Crystal record: Ni4BiP3Te4 (P3m1)

This crystal was modelled from NiSbTe (P3m1) by replacing Sb by P, then replacing 25% of the P by Bi in an ordered pattern.

How was it computed?
Structure relaxed by r2SCAN+rVV10 in our DFT code. Also run on that structure: optB88-vdW (VASP). Relaxed separately: rVV10 (our DFT code).

Computing times, on virtual CPUs of a shared AMD EPYC server
Method | k-points | One run
r2SCAN+rVV10 (our DFT code) | 6×5×5 | 92 s on 1 CPU
rVV10 (our DFT code) | 6×5×5 | 63 s on 1 CPU
optB88-vdW (VASP) | 6×5×5 | not given
revTPSS (VASP) | 6×5×5 | not given
PBEsol+DMFT (w2dynamics) | 6×6×6 | not given
One run is the wall time to compute the 12-atom cell from scratch, at fixed geometry with those k-points, plus any analysis of its bands, orbitals and charges, which differs between methods. DMFT's k-points and times are for primitive cells, which can have fewer atoms, and one run covers its bands and all the iterations of its loop.

The properties listed below are for a state with no moment on Ni. The formation energy's elemental references include orthorhombic P. The density of states is a broadened average over interpolated bands, and can be 20% or more from the value at the Fermi level itself.

Where are the atoms?
{"space_group": "P3m1 (No. 156)", "abc_angstrom": [7.353, 7.353, 5.076], "angles": [90, 90, 120], "sites": [["Ni", "3d", 0.1818, 0.3637, 0.0124], ["Ni", "1c", 0.6667, 0.3333, 0.06], ["Bi", "1a", 0, 0, 0.2751], ["P", "3d", 0.0106, 0.5053, 0.2167], ["Te", "3d", 0.3384, 0.1692, 0.7759], ["Te", "1b", 0.3333, 0.6667, 0.6787]]}

What is known of its stability?
At 0 K, r2SCAN+rVV10 finds no imaginary vibration at the zone centre. Its r2SCAN+rVV10 energy of mixing from NiPTe and NiBiTe in the P3m1 structure is +7 meV/atom.

What does the calculation predict?
Property | Method and value
Formation energy (eV/atom) | r2SCAN+rVV10 gives −0.117, rVV10 gives −0.075
Volume per atom (Å³) | r2SCAN+rVV10 gives 19.81, rVV10 gives 21.11
Bulk modulus (GPa) | rVV10 gives 46
Density of states within 0.4 eV of E_F (states/eV per atom) | r2SCAN+rVV10 gives 0.45, rVV10 gives 0.54, optB88-vdW gives 0.50
Shear modulus (GPa) | rVV10 gives 14

It has no band gap in r2SCAN+rVV10, and the states at the Fermi level are mainly Te p, Ni d and P p. Dynamical mean-field theory (PBEsol+DMFT in w2dynamics; U = 8.5 eV and J = 0.93 eV on Ni d; a static U of 2 eV on P p and 2 eV on Te p) describes the paramagnet at 600 K. Such results depend on U and J, and some true Mott insulators stay metals. The paramagnet is a Fermi liquid. It has a mass enhancement of 1.1 and no large unscreened d moment.